Relaxed structures: CsRbSnF6

The Rb and Cs atoms of CsRbSnF6 were arranged in different patterns on the sites that they share. All patterns used one cell of 18 atoms with 4 of these sites, and the atoms and the lattice relaxed.

CsRbSnF6 (P-3m1), P-3m1 order with 0% unlike pairs, relaxed in PBEsol (VASP):
{"group": "P-3m1", "cell": {"a": 6.166, "c": 9.823}, "sites": [["Cs", "2d", "1/3", "2/3", 0.3991], ["F", "6i", 0.1552, 0.3105, 0.6477], ["F", "6i", 0.1566, 0.3132, 0.1296], ["Rb", "2d", "1/3", "2/3", 0.9019], ["Sn", "2c", 0, 0, 0.2394]]}
